Hexagonal YCo4Ni from first principles

The starting structure is that of YCo5 (P6/mmm), with 1/5 of the Co replaced by Ni in one ordered arrangement.

Method
Structure relaxed by PBE in the program VASP. Relaxed separately: the machine-learned potential SevenNet-0.

Computing times, on virtual CPUs of a shared server
Method | k-points | One run
PBE (VASP) | 9×9×9 | 3 min on 4 CPUs
SevenNet-0 | n/a | under 1 s on 1 CPU
One run is the wall time to compute the 6-atom cell from scratch, at fixed geometry with those k-points, plus any analysis of its bands, orbitals and charges, which differs between methods.

The density of states is a broadened average over interpolated bands, and can be 20% or more from the value at the Fermi level itself. The spins were started parallel, and another order may lie lower.

Structure
The crystal is hexagonal (P-6m2). Its primitive cell in POSCAR format:
YCo4Ni
1.0
2.4497 0 4.2431
2.4497 0 -4.2431
0 3.9586 0
Co Ni Y
4 1 1
Direct
0.3333 0.6667 0
0.5005 0.001 0.5
0.999 0.4995 0.5
0.5005 0.4995 0.5
0.6667 0.3333 0
0 0 0

Properties
Property | PBE | SevenNet-0
Formation energy (eV/atom) | −0.141 | −0.168
Spin moment per atom (μB) | 0.98 | n/a
Volume per atom (Å³) | 13.72 | 13.83
Bulk modulus (GPa) | n/a | 148
Density of states at E_F (states/eV per atom) | 1.41 | n/a

It has no band gap in PBE, and the states at the Fermi level are mainly Co d.

Stability
At 0 K, SevenNet-0 finds no imaginary vibration in a supercell of 48 atoms.